Relaxed structures: GaAl2PAs2

In GaAl2PAs2, every Ga atom was replaced by B or In. Each began in the structure of GaAl2PAs2, and the atoms and the lattice relaxed within its symmetry.

GaAl2PAs2 (P3m1), relaxed in PBEsol (VASP):
{"group": "P3m1", "cell": {"a": 3.964, "c": 9.702}, "sites": [["Al", "1a", 0, 0, 0.994], ["Al", "1b", "1/3", "2/3", 0.6732], ["As", "1b", "1/3", "2/3", 0.4198], ["As", "1c", "2/3", "1/3", 0.0807], ["Ga", "1c", "2/3", "1/3", 0.3331], ["P", "1a", 0, 0, 0.7492]]}

InAl2PAs2 (P3m1), relaxed in PBEsol (VASP):
{"group": "P3m1", "cell": {"a": 4.058, "c": 9.969}, "sites": [["Al", "1a", 0, 0, 0.9879], ["Al", "1b", "1/3", "2/3", 0.6796], ["As", "1b", "1/3", "2/3", 0.4346], ["As", "1c", "2/3", "1/3", 0.0676], ["In", "1c", "2/3", "1/3", 0.3307], ["P", "1a", 0, 0, 0.7496]]}

InAl2PAs2 (P3m1), held on the lattice of GaAl2PAs2, relaxed in PBEsol (VASP):
{"group": "P3m1", "cell": {"a": 3.964, "c": 9.702}, "sites": [["Al", "1a", 0, 0, 0.9881], ["Al", "1b", "1/3", "2/3", 0.6812], ["As", "1b", "1/3", "2/3", 0.4357], ["As", "1c", "2/3", "1/3", 0.0666], ["In", "1c", "2/3", "1/3", 0.3298], ["P", "1a", 0, 0, 0.7486]]}
